Relaxed structures from a DFT study of interstitial B in InSb (F-43m)

They can include metastable forms and reference structures, such as a clean host or a free molecule. Learned potentials proposed many of the starting structures, and made any amorphous part.

A periodic cell (BIn27Sb27, charge +3), relaxed in r2SCAN+rVV10:
55
Lattice="9.7811 0 -9.7811 0 9.7811 -9.7811 9.7811 9.7811 0" pbc="T T T"
In 16.433 16.453 -19.525
B 9.758 9.781 -18.316
Sb 14.66 14.651 -18.08
Sb 11.217 11.26 -17.705
Sb 18.061 18.087 -17.678
In 9.895 6.512 -16.174
In 13.065 9.697 -16.162
Sb 14.739 17.85 -14.777
Sb 14.658 11.486 -14.728
Sb 11.472 14.621 -14.734
Sb 17.86 14.698 -14.731
Sb 11.452 8.11 -14.495
Sb 8.108 11.442 -14.492
In 6.512 6.522 -13.019
In 9.781 9.788 -12.956
In 13.061 13.066 -13.011
Sb 11.653 17.711 -11.822
Sb 17.772 11.55 -11.67
Sb 11.362 4.833 -11.397
Sb 8.128 8.127 -11.389
Sb 14.717 8.181 -11.384
Sb 4.839 11.342 -11.395
Sb 11.436 11.424 -11.393
Sb 8.202 14.72 -11.373
Sb 14.685 14.667 -11.368
In 12.905 3.139 -9.782
In 3.247 6.546 -9.768
In 9.781 6.529 -9.784
In 6.519 9.78 -9.769
In 13.045 9.796 -9.775
In 9.799 13.048 -9.773
In 6.53 3.252 -9.74
Sb 8.145 4.896 -8.153
Sb 11.419 8.135 -8.176
Sb 8.153 11.409 -8.178
Sb 4.859 8.162 -8.147
Sb 14.664 11.407 -8.144
Sb 11.399 14.691 -8.148
In 13.063 6.488 -6.615
In 9.798 9.794 -6.577
In 6.506 13.082 -6.626
In 3.261 3.29 -6.544
In 6.466 6.502 -6.547
In 6.489 0.141 -6.4
In 9.63 3.328 -6.379
Sb 8.135 8.14 -4.991
Sb 4.88 4.869 -4.871
Sb 11.411 11.409 -4.949
In 13.175 9.804 -3.476
In 9.719 6.439 -3.439
In 6.452 9.741 -3.409
In 9.79 13.115 -3.405
In 6.451 3.353 -3.111
In 3.332 6.465 -3.139
In 9.874 9.71 -0.986

A periodic cell (BIn27Sb27, charge +1), relaxed in r2SCAN+rVV10:
55
Lattice="9.7811 0 -9.7811 0 9.7811 -9.7811 9.7811 9.7811 0" pbc="T T T"
In 18.577 18.237 -18.931
Sb 11.18 11.158 -18.28
Sb 14.468 14.455 -17.902
Sb 17.012 17.245 -17.016
In 13.016 16.285 -16.281
In 9.785 6.406 -16.115
Sb 11.418 8.204 -14.705
Sb 14.661 11.367 -14.68
Sb 11.37 14.645 -14.685
Sb 8.219 11.484 -14.647
Sb 14.61 17.916 -14.582
Sb 17.937 14.514 -14.523
In 13.084 13.08 -13.073
In 6.544 6.507 -13.005
In 9.82 9.812 -13.027
Sb 11.484 4.966 -11.453
Sb 5.022 11.527 -11.453
Sb 8.184 8.175 -11.434
Sb 14.728 8.218 -11.418
Sb 11.438 11.473 -11.425
Sb 14.705 14.656 -11.38
Sb 11.439 18.291 -11.433
Sb 18.298 11.259 -11.298
Sb 8.232 14.844 -11.348
In 3.272 6.682 -9.858
In 6.714 3.221 -9.809
In 16.026 6.332 -9.78
In 9.848 6.575 -9.817
In 6.584 9.84 -9.821
In 13.054 9.819 -9.804
In 9.805 13.084 -9.783
Sb 8.209 4.96 -8.191
Sb 4.953 8.213 -8.199
Sb 11.469 8.178 -8.164
Sb 8.189 11.457 -8.162
Sb 14.698 11.493 -8.233
Sb 11.388 14.834 -8.227
In 9.788 3.198 -6.675
In 3.314 3.433 -6.652
In 3.209 9.806 -6.663
In 6.565 6.583 -6.554
In 9.86 9.845 -6.562
In 6.523 13.017 -6.502
In 6.339 0.229 -6.326
Sb 8.214 8.214 -4.953
Sb 11.523 11.519 -5.022
Sb 4.948 4.961 -4.929
In 3.351 0.194 -3.309
In 6.646 3.436 -3.264
In 3.327 6.604 -3.311
In 9.867 6.685 -3.26
In 0.16 3.212 -3.232
In 6.668 9.83 -3.238
B 0.334 0.142 -0.433
In 3.145 3.131 -0.102

A periodic cell (BIn27Sb27, charge -1), relaxed in r2SCAN+rVV10:
55
Lattice="9.7811 0 -9.7811 0 9.7811 -9.7811 9.7811 9.7811 0" pbc="T T T"
In 16.453 16.471 -19.396
Sb 14.61 14.641 -18.059
Sb 11.252 11.039 -17.897
Sb 18.193 18.03 -17.64
In 9.716 12.881 -16.392
In 16.224 13.046 -16.375
In 9.703 6.365 -16
Sb 11.393 14.506 -14.828
Sb 14.719 17.935 -14.836
Sb 11.465 8.118 -14.606
Sb 8.129 11.456 -14.555
Sb 14.642 11.49 -14.641
Sb 17.692 14.626 -14.558
In 16.344 9.875 -13.088
In 9.838 9.795 -13.023
In 13.125 13.199 -12.961
In 13.116 6.564 -12.92
In 6.558 13.151 -12.924
In 16.104 16.311 -12.937
Sb 12.038 17.443 -11.936
Sb 8.141 8.143 -11.464
Sb 18.008 11.509 -11.494
Sb 11.408 4.878 -11.404
Sb 14.79 8.226 -11.355
Sb 4.88 11.408 -11.435
Sb 11.448 11.473 -11.413
Sb 8.22 14.812 -11.356
Sb 14.433 14.929 -11.163
In 16.24 13.145 -9.938
In 9.742 6.513 -9.795
In 6.48 9.727 -9.815
In 13.063 9.828 -9.778
In 3.085 12.84 -9.78
In 9.775 13.054 -9.776
In 2.138 7.448 -9.069
B 0.504 9.05 -8.741
Sb 8.135 4.848 -8.174
Sb 4.825 8.054 -8.236
Sb 11.416 8.147 -8.203
Sb 8.092 11.403 -8.204
Sb 14.738 11.468 -8.197
Sb 11.293 14.674 -8.026
In 3.352 3.334 -6.561
In 6.505 6.507 -6.551
In 13.015 6.465 -6.576
In 9.778 9.793 -6.6
In 6.577 0.099 -6.517
In 3.394 9.741 -6.448
Sb 8.143 8.176 -4.952
Sb 11.4 11.49 -5.018
Sb 4.915 4.928 -4.833
In 9.812 6.445 -3.458
In 13.147 9.897 -3.503
In 9.786 13.125 -3.362
In 9.995 9.423 -1.148

A periodic cell (BIn27Sb27, charge -3), relaxed in r2SCAN+rVV10:
55
Lattice="9.7811 0 -9.7811 0 9.7811 -9.7811 9.7811 9.7811 0" pbc="T T T"
In 16.347 16.321 -19.356
B 11.53 11.476 -18.126
Sb 14.521 14.58 -17.998
Sb 18.07 18.095 -17.947
In 12.695 10.178 -16.605
In 9.785 6.601 -16.266
In 16.23 13.087 -16.297
In 6.666 9.807 -16.105
In 13.042 16.192 -16.092
Sb 11.453 8.291 -14.715
Sb 14.586 11.387 -14.733
Sb 11.195 14.503 -14.7
Sb 17.952 14.674 -14.673
Sb 14.774 17.852 -14.631
Sb 8.331 11.528 -14.53
In 13.025 13.061 -13.071
In 13.105 19.492 -13.088
In 9.83 3.313 -13.003
In 13.016 6.628 -13.007
In 16.29 9.893 -12.994
In 6.61 6.501 -12.927
In 9.777 9.721 -12.93
Sb 5.142 11.25 -11.539
Sb 11.441 17.908 -11.464
Sb 11.609 4.782 -11.353
Sb 14.694 14.628 -11.385
Sb 14.757 8.16 -11.349
Sb 11.488 11.376 -11.344
Sb 18.026 11.44 -11.343
Sb 8.166 14.739 -11.301
Sb 8.346 7.962 -11.237
In 3.314 12.476 -9.854
In 3.319 6.545 -9.796
In 9.846 13.046 -9.76
In 6.66 3.392 -9.675
In 6.657 9.661 -9.734
In 13.165 9.799 -9.677
In 0.437 10.008 -9.683
In 9.985 6.283 -9.558
Sb 4.739 8.341 -8.139
Sb 8.171 11.44 -8.119
Sb 11.444 14.722 -8.116
Sb 11.53 8.136 -8.038
Sb 14.811 11.435 -8.046
Sb 8.199 4.954 -7.813
In 8.922 1.982 -7.653
Sb 11.378 3.864 -7.72
In 6.297 6.625 -6.566
In 3.286 3.255 -6.499
In 9.782 9.754 -6.499
Sb 8.038 8.199 -4.893
Sb 11.431 11.393 -4.868
Sb 4.834 4.947 -4.832
In 6.594 3.367 -3.259
In 9.677 6.555 -3.277

A periodic cell (BIn27Sb27, charge -3, atomic moments summing to 1 μB), relaxed in r2SCAN+rVV10:
55
Lattice="9.7811 0 -9.7811 0 9.7811 -9.7811 9.7811 9.7811 0" pbc="T T T"
In 12.948 12.861 -19.444
In 16.463 16.501 -19.423
Sb 10.914 10.994 -18.342
Sb 14.669 14.73 -18.06
Sb 18.14 17.934 -17.578
In 12.913 9.974 -16.434
In 16.227 13.104 -16.351
In 6.579 9.879 -16.253
In 13.059 16.272 -16.335
In 9.748 6.319 -15.943
Sb 11.39 14.451 -14.944
Sb 14.688 17.982 -14.755
Sb 14.613 11.475 -14.703
Sb 11.472 8.186 -14.649
Sb 8.177 11.49 -14.57
Sb 17.773 14.551 -14.465
In 9.843 9.804 -13.004
In 16.404 10.048 -12.996
In 13.144 13.222 -13.028
In 16.14 16.305 -12.956
In 9.797 3.269 -12.922
In 13.109 6.642 -12.928
In 6.617 13.201 -12.942
Sb 12.281 17.216 -12.039
Sb 8.161 8.142 -11.435
Sb 14.799 8.298 -11.356
Sb 4.924 11.504 -11.442
Sb 11.476 11.501 -11.413
Sb 8.286 14.87 -11.375
Sb 11.486 4.918 -11.348
Sb 18.198 11.36 -11.159
Sb 14.441 14.938 -11.188
In 16.272 13.128 -10.06
In 9.77 6.513 -9.752
In 6.479 9.768 -9.839
In 9.796 13.082 -9.763
In 13.082 9.87 -9.728
In 2.171 7.4 -9.198
B 0.423 8.849 -8.803
Sb 8.069 4.888 -8.186
Sb 4.761 8.199 -8.218
Sb 11.42 8.187 -8.155
Sb 8.092 11.439 -8.194
Sb 14.783 11.512 -8.168
Sb 11.352 14.677 -8.006
In 9.691 3.045 -6.752
In 6.466 6.608 -6.58
In 9.768 9.837 -6.553
In 3.371 3.322 -6.494
Sb 8.109 8.233 -4.918
Sb 11.395 11.509 -4.927
Sb 4.931 4.99 -4.822
In 9.889 6.471 -3.545
In 3.297 0.121 -3.332
In 9.505 8.58 -1.266

A periodic cell (BIn27Sb27, charge -2, atomic moments summing to 0.5 μB), relaxed in r2SCAN+rVV10:
55
Lattice="9.7811 0 -9.7811 0 9.7811 -9.7811 9.7811 9.7811 0" pbc="T T T"
In 16.358 16.354 -19.403
B 11.475 11.501 -18.084
Sb 14.599 14.593 -18.007
Sb 18.062 18.069 -17.904
In 12.687 10.168 -16.596
In 9.802 6.576 -16.253
In 16.273 13.076 -16.3
In 13.05 16.169 -16.155
In 6.631 9.766 -16.052
Sb 14.607 11.378 -14.754
Sb 11.458 8.283 -14.713
Sb 11.243 14.517 -14.677
Sb 17.968 14.657 -14.66
Sb 14.72 17.825 -14.621
Sb 8.285 11.553 -14.53
In 13.053 13.025 -13.067
In 13.093 19.493 -13.063
In 9.855 3.309 -12.997
In 6.58 6.463 -12.959
In 13.029 6.615 -13.01
In 9.793 9.769 -12.977
In 16.295 9.871 -13.019
Sb 5.067 11.281 -11.487
Sb 14.745 8.17 -11.359
Sb 18.06 11.385 -11.377
Sb 14.709 14.601 -11.374
Sb 11.474 17.899 -11.41
Sb 11.585 4.816 -11.334
Sb 8.242 8.073 -11.341
Sb 11.492 11.375 -11.346
Sb 8.173 14.716 -11.294
In 3.358 6.523 -9.763
In 3.288 12.544 -9.769
In 6.668 3.283 -9.729
In 9.899 6.467 -9.727
In 6.615 9.706 -9.712
In 13.158 9.801 -9.672
In 0.42 9.991 -9.655
In 9.863 13.04 -9.75
Sb 11.517 8.123 -8.066
Sb 4.776 8.307 -8.095
Sb 8.195 11.428 -8.116
Sb 11.46 14.712 -8.109
Sb 8.223 4.968 -7.974
Sb 14.82 11.408 -8.036
Sb 11.178 3.921 -7.736
In 8.815 1.927 -7.64
In 3.315 3.26 -6.506
In 6.409 6.631 -6.492
In 9.833 9.774 -6.499
Sb 8.129 8.205 -4.868
Sb 11.466 11.41 -4.861
Sb 4.866 4.944 -4.837
In 6.557 3.354 -3.213
In 9.723 6.541 -3.233

A periodic cell (BIn27Sb27, atomic moments summing to 0.5 μB), relaxed in r2SCAN+rVV10:
55
Lattice="9.7811 0 -9.7811 0 9.7811 -9.7811 9.7811 9.7811 0" pbc="T T T"
Sb 11.118 11.062 -18.287
Sb 14.37 14.419 -17.857
Sb 17.031 17.312 -17.112
In 16.276 13.029 -16.284
In 9.722 6.436 -16.119
Sb 11.394 8.194 -14.701
Sb 14.662 11.341 -14.673
Sb 11.376 14.63 -14.732
Sb 8.211 11.54 -14.619
Sb 14.678 17.946 -14.63
Sb 17.938 14.49 -14.519
In 13.062 6.588 -13.074
In 13.084 13.085 -13.088
In 6.542 6.497 -13.026
In 9.809 9.832 -13.038
In 6.763 13.348 -12.939
Sb 11.502 18.343 -11.489
Sb 11.45 4.925 -11.436
Sb 8.173 8.183 -11.444
Sb 14.66 8.232 -11.414
Sb 11.409 11.515 -11.426
Sb 5.044 11.616 -11.449
Sb 14.716 14.644 -11.383
Sb 18.277 11.147 -11.22
Sb 8.315 15.091 -11.214
In 3.277 6.698 -9.9
In 6.701 3.185 -9.794
In 9.832 6.574 -9.818
In 6.571 9.871 -9.844
In 13.029 9.869 -9.793
In 9.811 13.158 -9.769
In 15.865 6.32 -9.736
In 9.012 17.648 -9.445
Sb 8.206 4.942 -8.189
Sb 4.958 8.218 -8.217
Sb 11.453 8.195 -8.166
Sb 8.179 11.498 -8.184
Sb 14.667 11.523 -8.191
Sb 11.412 14.882 -8.198
In 9.799 3.153 -6.698
In 3.2 9.791 -6.662
In 3.315 3.484 -6.594
In 6.568 6.597 -6.559
In 9.858 9.895 -6.574
In 13.015 6.544 -6.478
In 6.439 0.249 -6.388
Sb 8.229 8.235 -4.969
Sb 11.519 11.544 -4.993
Sb 4.98 4.994 -4.878
In 3.45 0.232 -3.348
In 9.948 6.711 -3.319
In 0.092 3.141 -3.171
In 6.654 9.798 -3.225
B 10.077 9.772 -0.38
In 3.082 3.063 -0.062

A periodic cell (BIn27Sb27, charge +2, atomic moments summing to 0.6 μB), relaxed in r2SCAN+rVV10:
55
Lattice="9.7811 0 -9.7811 0 9.7811 -9.7811 9.7811 9.7811 0" pbc="T T T"
In 16.452 16.462 -19.511
B 9.768 9.768 -18.321
Sb 14.663 14.661 -18.081
Sb 11.221 11.265 -17.711
Sb 18.074 18.094 -17.645
In 9.891 6.499 -16.16
In 13.059 9.695 -16.169
Sb 14.727 17.857 -14.771
Sb 14.652 11.484 -14.728
Sb 11.475 14.626 -14.741
Sb 17.859 14.697 -14.727
Sb 11.454 8.117 -14.498
Sb 8.111 11.448 -14.491
In 6.511 6.52 -13.018
In 9.783 9.786 -12.953
In 13.06 13.062 -13.012
In 6.457 13.116 -12.897
Sb 11.642 17.721 -11.825
Sb 17.785 11.55 -11.68
Sb 11.368 4.842 -11.396
Sb 8.128 8.135 -11.388
Sb 14.72 8.178 -11.382
Sb 4.833 11.353 -11.392
Sb 11.438 11.433 -11.389
Sb 8.194 14.728 -11.377
Sb 14.688 14.668 -11.371
In 12.896 3.128 -9.772
In 3.247 6.543 -9.776
In 9.775 6.519 -9.783
In 6.514 9.779 -9.769
In 13.051 9.788 -9.778
In 9.796 13.051 -9.777
In 6.534 3.246 -9.747
Sb 11.417 8.142 -8.182
Sb 8.151 11.417 -8.179
Sb 11.398 14.703 -8.152
Sb 8.148 4.891 -8.15
Sb 4.858 8.166 -8.149
Sb 14.669 11.411 -8.145
In 13.063 6.488 -6.621
In 9.79 9.785 -6.577
In 6.499 13.075 -6.623
In 3.261 3.291 -6.546
In 6.467 6.496 -6.547
In 6.492 0.135 -6.394
In 9.643 3.309 -6.383
Sb 8.133 8.141 -4.987
Sb 11.408 11.417 -4.958
Sb 4.884 4.871 -4.872
In 13.166 9.813 -3.474
In 9.723 6.426 -3.442
In 6.446 9.739 -3.404
In 9.795 13.117 -3.403
In 3.329 6.46 -3.144
In 9.861 9.713 -0.985

A periodic cell (BIn27Sb27, charge +1), relaxed in r2SCAN+rVV10:
55
Lattice="9.7811 0 -9.7811 0 9.7811 -9.7811 9.7811 9.7811 0" pbc="T T T"
In 16.238 16.197 -19.348
Sb 11.139 11.184 -18.2
Sb 18.171 18.168 -18.09
Sb 14.513 14.554 -17.863
In 12.936 9.799 -16.399
In 9.807 6.569 -16.316
In 16.32 13.084 -16.286
Sb 14.576 11.487 -14.764
Sb 11.498 14.55 -14.83
Sb 11.426 8.177 -14.653
Sb 14.684 17.967 -14.653
Sb 8.165 11.433 -14.645
Sb 17.951 14.682 -14.647
In 16.24 9.965 -13.108
In 10.006 16.202 -13.121
In 6.519 6.528 -13.034
In 13.072 6.556 -13.021
In 9.787 9.79 -13.024
In 13.057 13.075 -13.012
Sb 11.413 4.929 -11.411
Sb 8.145 8.167 -11.409
Sb 14.705 8.17 -11.365
Sb 4.915 11.432 -11.392
Sb 11.425 11.423 -11.416
Sb 8.195 14.672 -11.378
Sb 14.693 14.678 -11.381
Sb 11.254 18.167 -11.161
Sb 18.194 11.222 -11.141
In 9.771 6.538 -9.784
In 6.534 9.791 -9.764
In 13.028 9.795 -9.769
In 6.579 3.207 -9.736
In 3.239 6.562 -9.743
B 0.04 9.749 -9.735
In 9.812 13.015 -9.749
Sb 11.397 8.164 -8.161
Sb 8.146 4.926 -8.144
Sb 4.901 8.178 -8.128
Sb 8.14 11.431 -8.132
Sb 14.652 11.419 -8.139
Sb 11.416 14.672 -8.133
In 6.572 0.048 -6.552
In 9.741 3.166 -6.638
In 3.279 3.289 -6.49
In 6.532 6.552 -6.486
In 13.054 6.586 -6.516
In 9.794 9.807 -6.533
Sb 4.902 4.919 -4.87
Sb 8.199 8.169 -4.865
Sb 11.414 11.423 -4.892
In 3.226 0.048 -3.201
In 0.032 3.217 -3.192
In 6.53 3.298 -3.247
In 8.119 8.066 -1.673
In 3.133 3.16 -0.04

A periodic cell (BIn64Sb64, charge +1), relaxed in r2SCAN+rVV10:
129
Lattice="-13.0415 0 13.0415 0 13.0415 13.0415 -13.0415 13.0415 0" pbc="T T T"
In -6.49 3.281 3.228
In -9.775 6.584 3.224
In -3.482 0.068 3.473
In -13.009 9.557 3.482
Sb -4.87 4.906 4.868
Sb -8.133 8.179 4.868
Sb -11.432 11.436 4.856
Sb -14.646 14.663 4.865
In -9.725 3.308 6.436
In -3.236 3.276 6.492
In -6.504 6.539 6.497
In -9.787 9.797 6.484
In -13.062 13.022 6.538
In -6.538 13.01 6.516
In -9.796 16.272 6.496
In -13.048 19.53 6.51
Sb -8.123 4.909 8.12
Sb -11.412 8.153 8.115
Sb -4.871 8.175 8.125
Sb -17.906 14.665 8.111
Sb -11.422 14.66 8.15
Sb -14.685 11.387 8.154
Sb -8.167 11.396 8.158
Sb -14.679 17.933 8.166
In -9.724 0.107 9.716
In -6.439 3.309 9.724
In -9.73 6.579 9.732
In -12.948 3.266 9.756
In -3.231 6.584 9.776
In -13.034 9.764 9.77
In -6.486 9.8 9.772
In -16.3 13.044 9.771
In -9.791 13.036 9.787
In -13.042 16.297 9.786
In -6.51 16.271 9.783
In -9.791 19.562 9.78
Sb -11.363 4.949 11.356
Sb -14.668 8.134 11.392
Sb -8.114 8.159 11.406
Sb -17.924 11.405 11.392
Sb -11.412 11.393 11.408
Sb -4.861 11.437 11.422
Sb -21.111 14.721 11.351
Sb -14.671 14.665 11.409
Sb -8.155 14.66 11.417
Sb -11.421 17.936 11.417
Sb -17.899 17.97 11.396
Sb -14.635 21.251 11.427
B -12.68 0.288 12.657
In -9.781 3.248 12.939
In -16.144 3.155 13.017
In -13.017 6.524 13.013
In -3.502 9.55 13.007
In -16.284 9.78 13.018
In -9.772 9.765 13.028
In -22.894 9.927 12.999
In -13.035 13.036 13.033
In -19.54 13.057 13.007
In -16.301 16.31 13.024
In -9.789 16.299 13.039
In -19.694 19.411 13.027
In -6.518 19.537 13.032
In -6.542 13.021 13.055
In -13.059 19.556 13.051
In -13.935 25.071 13.88
Sb -24.561 14.532 14.306
Sb -14.656 4.903 14.642
Sb -17.92 8.146 14.637
Sb -21.161 11.419 14.637
Sb -4.868 14.667 14.634
Sb -11.43 21.247 14.625
Sb -11.394 8.134 14.661
Sb -14.66 11.401 14.657
Sb -8.155 11.386 14.681
Sb -17.923 14.675 14.655
Sb -11.409 14.665 14.668
Sb -21.282 17.825 14.706
Sb -14.683 17.929 14.677
Sb -8.166 17.937 14.67
Sb -18.111 21.003 14.709
Sb -15.492 23.662 15.486
In -13.041 3.151 16.132
In -22.908 13.03 16.143
In -16.288 6.535 16.281
In -19.534 9.786 16.274
In -13.017 9.78 16.278
In -16.28 13.049 16.275
In -9.767 13.048 16.297
In -19.585 16.241 16.314
In -13.027 16.311 16.292
In -22.863 19.52 16.318
In -16.338 19.504 16.334
In -19.613 22.778 16.332
Sb -14.642 8.147 17.911
Sb -17.918 11.426 17.906
Sb -11.394 11.408 17.916
Sb -21.265 14.604 17.884
Sb -14.662 14.68 17.915
Sb -8.107 14.671 17.9
Sb -24.505 17.837 17.877
Sb -11.395 17.968 17.89
Sb -17.973 17.872 17.961
Sb -21.238 21.14 17.96
Sb -14.711 21.011 18.097
Sb -18.088 24.409 18.082
In -16.285 9.785 19.521
In -13.013 13.059 19.529
In -9.826 9.748 19.572
In -16.328 16.239 19.574
In -19.591 19.522 19.584
In -16.333 22.782 19.605
In -6.631 13.041 19.668
In -13.027 19.415 19.677
Sb -14.648 11.422 21.146
Sb -11.358 14.723 21.101
Sb -17.906 14.602 21.247
Sb -21.218 17.89 21.205
Sb -17.966 21.145 21.226
Sb -24.5 21.206 21.24
Sb -21.253 24.392 21.244
Sb -14.719 17.836 21.259
In -13.014 9.925 22.877
In -16.159 13.035 22.888
In -16.323 19.526 22.853
In -19.578 22.792 22.857
Sb -14.318 14.545 24.527
Sb -17.89 17.841 24.486
Sb -21.251 21.21 24.486
Sb -24.505 24.801 24.487

A periodic cell (BIn27Sb27, charge +1), relaxed in r2SCAN+rVV10:
55
Lattice="9.7811 0 -9.7811 0 9.7811 -9.7811 9.7811 9.7811 0" pbc="T T T"
In 13.066 13.07 -19.51
In 16.331 16.335 -19.518
Sb 11.492 11.347 -17.95
Sb 14.714 14.685 -17.904
Sb 17.968 17.955 -17.895
In 9.804 6.527 -16.27
In 10.01 13.04 -16.305
In 13.104 16.333 -16.285
In 13.072 9.76 -16.241
Sb 8.001 11.656 -14.808
Sb 14.707 11.409 -14.653
Sb 17.95 14.68 -14.658
Sb 11.418 8.151 -14.631
Sb 11.506 14.704 -14.624
Sb 14.714 17.968 -14.649
In 9.704 9.86 -13.126
In 6.552 6.539 -13.033
In 3.272 9.777 -13.03
In 16.324 9.798 -12.999
In 13.091 13.017 -13.002
In 9.813 16.285 -13.028
In 6.505 13.03 -12.777
Sb 11.431 4.889 -11.39
Sb 14.698 8.103 -11.44
Sb 8.191 8.156 -11.413
Sb 11.387 11.4 -11.447
Sb 17.97 11.431 -11.396
Sb 14.702 14.694 -11.407
Sb 11.423 17.933 -11.402
Sb 4.854 11.346 -11.301
Sb 8.214 14.704 -11.33
In 12.959 9.669 -9.87
In 9.744 6.463 -9.75
In 0.007 9.778 -9.777
In 16.237 12.965 -9.806
In 13.042 16.279 -9.785
In 6.593 9.767 -9.749
In 9.837 13.018 -9.742
Sb 14.585 11.318 -8.256
Sb 4.858 8.188 -8.189
Sb 11.393 8.094 -8.14
Sb 8.184 11.417 -8.12
Sb 11.433 14.687 -8.12
Sb 8.01 4.713 -7.962
In 16.265 9.805 -6.575
In 13.057 12.976 -6.586
In 6.545 6.736 -6.503
In 9.85 9.807 -6.516
In 6.549 13.044 -6.497
B 6.906 3.704 -6.128
Sb 5.096 4.728 -5.003
Sb 11.452 11.436 -4.864
Sb 8.234 8.217 -4.831
In 0.026 3.279 -3.252
In 3.297 6.464 -3.29

A periodic cell (BIn27Sb27, charge +1), relaxed in r2SCAN+rVV10:
55
Lattice="9.7811 0 -9.7811 0 9.7811 -9.7811 9.7811 9.7811 0" pbc="T T T"
Sb 11.437 11.32 -17.908
Sb 14.679 14.642 -17.926
Sb 17.916 17.891 -17.941
In 9.841 12.94 -16.251
In 13.061 16.247 -16.279
In 16.315 19.515 -16.293
Sb 8.14 11.37 -14.664
Sb 11.411 14.64 -14.666
Sb 17.919 14.672 -14.71
Sb 14.682 17.892 -14.662
Sb 11.412 8.094 -14.64
Sb 14.698 11.381 -14.642
In 9.798 9.765 -13.045
In 16.382 9.846 -12.953
In 6.534 13.008 -13.03
In 13.036 12.999 -13.044
In 9.771 16.26 -13.046
In 16.309 16.261 -13.035
In 13.052 19.518 -13.031
Sb 14.696 8.142 -11.403
Sb 8.117 8.166 -11.439
Sb 4.896 11.375 -11.422
Sb 11.407 11.389 -11.403
Sb 8.152 14.639 -11.407
Sb 14.629 14.675 -11.428
Sb 11.405 17.891 -11.432
Sb 11.289 4.725 -11.275
Sb 18.072 11.57 -11.268
B 9.586 3.625 -9.961
In 9.785 6.68 -9.761
In 6.511 9.771 -9.762
In 13.039 9.754 -9.794
In 9.784 13.021 -9.774
In 16.13 13.014 -9.754
In 6.514 16.262 -9.788
In 13.026 16.297 -9.767
In 9.802 19.483 -9.764
In 3.313 12.944 -9.716
Sb 8.267 4.724 -8.263
Sb 8.156 11.388 -8.151
Sb 11.41 14.65 -8.152
Sb 4.918 8.098 -8.148
Sb 11.462 8.155 -8.091
Sb 14.633 11.339 -8.104
In 6.547 6.485 -6.502
In 3.303 9.705 -6.473
In 9.762 9.757 -6.513
In 6.518 12.998 -6.52
In 13.044 13.037 -6.522
In 9.795 16.295 -6.535
Sb 4.901 4.854 -4.872
Sb 8.154 8.143 -4.858
Sb 11.46 11.345 -4.929
In 9.814 13.016 -3.424
In 3.268 6.48 -3.22

A periodic cell (BIn27Sb27, net moment 1 μB), relaxed in HSE06:
55
Lattice="9.7811 0 -9.7811 0 9.7811 -9.7811 9.7811 9.7811 0" pbc="T T T"
Sb 11.153 11.114 -18.29
Sb 14.428 14.453 -17.873
Sb 17.087 17.31 -17.136
In 16.277 13.02 -16.277
In 9.738 6.412 -16.109
Sb 11.391 8.193 -14.693
Sb 14.655 11.341 -14.67
Sb 11.383 14.643 -14.726
Sb 8.202 11.527 -14.64
Sb 14.662 17.946 -14.636
Sb 17.919 14.515 -14.527
In 13.06 6.579 -13.077
In 13.075 13.08 -13.08
In 6.534 6.516 -13.028
In 9.798 9.834 -13.039
In 6.73 13.308 -12.96
Sb 5.026 11.586 -11.459
Sb 11.479 18.34 -11.459
Sb 11.449 4.92 -11.445
Sb 8.171 8.185 -11.434
Sb 14.659 8.22 -11.414
Sb 11.409 11.504 -11.422
Sb 14.706 14.657 -11.389
Sb 18.279 11.178 -11.231
Sb 8.296 15.033 -11.248
In 3.266 6.692 -9.883
In 6.691 3.196 -9.803
In 9.833 6.567 -9.82
In 6.564 9.87 -9.834
In 13.029 9.858 -9.789
In 9.811 13.15 -9.766
In 15.921 6.349 -9.739
In 9.067 17.696 -9.444
Sb 8.202 4.941 -8.192
Sb 4.949 8.22 -8.209
Sb 11.442 8.194 -8.163
Sb 8.178 11.493 -8.175
Sb 14.681 11.508 -8.194
Sb 11.414 14.859 -8.189
In 9.799 3.167 -6.692
In 3.19 9.79 -6.658
In 3.322 3.457 -6.591
In 6.574 6.596 -6.564
In 9.852 9.89 -6.561
In 13.022 6.538 -6.498
In 6.426 0.21 -6.388
Sb 8.22 8.234 -4.957
Sb 11.512 11.542 -4.984
Sb 4.978 4.995 -4.891
In 3.418 0.204 -3.342
In 9.932 6.713 -3.302
In 0.075 3.16 -3.189
In 6.65 9.799 -3.213
B 10.075 9.826 -0.362
In 3.121 3.102 -0.061

A periodic cell (BIn27Sb27, charge +3), relaxed in HSE06:
55
Lattice="9.7811 0 -9.7811 0 9.7811 -9.7811 9.7811 9.7811 0" pbc="T T T"
B 9.768 9.839 -17.871
Sb 14.777 14.751 -17.939
Sb 11.289 11.289 -17.84
Sb 18.075 18.057 -17.763
Sb 11.475 14.632 -14.759
Sb 14.643 11.469 -14.737
Sb 17.908 14.7 -14.705
Sb 14.725 17.905 -14.733
Sb 11.434 8.14 -14.561
Sb 8.121 11.439 -14.544
In 6.532 6.532 -13.04
In 9.782 9.786 -12.982
In 13.034 13.04 -13.04
Sb 17.76 11.495 -11.589
Sb 11.546 17.748 -11.643
Sb 11.322 4.881 -11.428
Sb 8.136 8.149 -11.409
Sb 14.648 8.201 -11.445
Sb 4.864 11.321 -11.401
Sb 11.417 11.431 -11.41
Sb 8.214 14.665 -11.428
Sb 14.67 14.677 -11.448
In 9.76 6.546 -9.772
In 6.543 9.764 -9.753
In 13.015 9.788 -9.789
In 9.788 13.024 -9.768
In 16.247 13.055 -9.776
In 13.061 16.262 -9.769
Sb 8.109 4.9 -8.199
Sb 4.891 8.123 -8.176
Sb 11.406 8.152 -8.179
Sb 8.168 11.395 -8.164
Sb 14.634 11.42 -8.178
Sb 11.422 14.65 -8.166
In 13.05 6.556 -6.579
In 6.567 13.029 -6.563
In 6.477 6.481 -6.531
In 9.781 9.757 -6.549
In 13.026 13.03 -6.514
In 6.467 0.164 -6.444
In 9.592 3.359 -6.414
In 0.148 6.461 -6.424
In 3.327 9.64 -6.429
Sb 8.133 8.119 -4.964
Sb 4.87 4.86 -4.884
Sb 11.393 11.385 -4.926
In 9.752 6.441 -3.416
In 6.457 9.729 -3.404
In 13.082 9.768 -3.389
In 9.77 13.038 -3.352
In 6.452 3.29 -3.177
In 3.277 6.463 -3.224
In 9.824 9.757 -0.699
In 3.468 3.494 -0.224
In 6.545 6.561 -0.16
